Computed properties of Ga4Al3As7 (R3)

The starting structure is that of GaAs (F-43m), with 3/7 of the Ga replaced by Al in one ordered arrangement.

We optimised the atoms and lattice with plane-wave HSE06 in VASP, keeping the symmetry. For comparison we relaxed it with r2SCAN (VASP).

Computing times, on virtual CPUs of a shared Intel Xeon server
Method | k-points | One run
HSE06 (VASP) | 3×3×3 | 6.2 min on 16 CPUs
r2SCAN (VASP) | 4×4×4 | 4.9 min on 1 CPU
LAK (VASP) | 4×4×4 | 10 min on 1 CPU
B3LYP (VASP) | 2×2×2 | 3 min on 4 CPUs
One run is the wall time to compute the 14-atom cell from scratch, at fixed geometry with those k-points, plus any analysis of its bands, orbitals and charges, which differs between methods. Semilocal runs correct the energies, forces and stresses of HSE06 (VASP) for a coarse k-mesh, and a single run's time leaves them out.

The HSE06 k-mesh is coarse, which can put its gap about 0.05 eV off. A review of the runs doubts the band gap from LDA (GPAW), LAK (VASP) and B3LYP (VASP), as the result may owe much to the strain of another method's geometry.

data_Ga4Al3As7
_symmetry_space_group_name_H-M 'R3'
_symmetry_Int_Tables_number 146
_cell_length_a 10.621
_cell_length_b 10.621
_cell_length_c 9.834
_cell_angle_alpha 90
_cell_angle_beta 90
_cell_angle_gamma 120
loop_
_atom_site_label
_atom_site_fract_x
_atom_site_fract_y
_atom_site_fract_z
Al1 0.2377 0.1904 0.1906
Ga1 0 0 0.8566
Ga2 0.0953 0.4764 0.1906
As1 0.4281 0.1429 0.1073
As2 0.2855 0.4282 0.107
As3 0 0 0.1071

At 0 K, the machine-learned potential PET-MAD-S 1.6 finds no imaginary vibration at the zone centre.

Property | Method and value
Band gap (eV) | HSE06 gives 1.98, r2SCAN gives 1.65
Formation energy (eV/atom) | HSE06 gives −0.542, r2SCAN gives −0.530
Volume per atom (Å³) | HSE06 gives 22.87, r2SCAN gives 22.80

In HSE06 the gap is direct; the valence edge is mainly As p; the conduction edge is mainly As s and Ga s. SOGGA in the program VASP disagrees on the formation energy, giving −0.306 eV/atom. LDA in the program GPAW disagrees on the band gap, giving 0.93 eV.

The measured band gap is 1.937 eV at 293 K (Papatryfonos et al., 2021; on samples of about this composition whose sites are disordered), while HSE06 gives 1.98 eV. The measured smallest direct gap is 1.937 eV at 293 K (Papatryfonos et al., 2021; on samples of about this composition whose sites are disordered), while HSE06 gives 1.98 eV.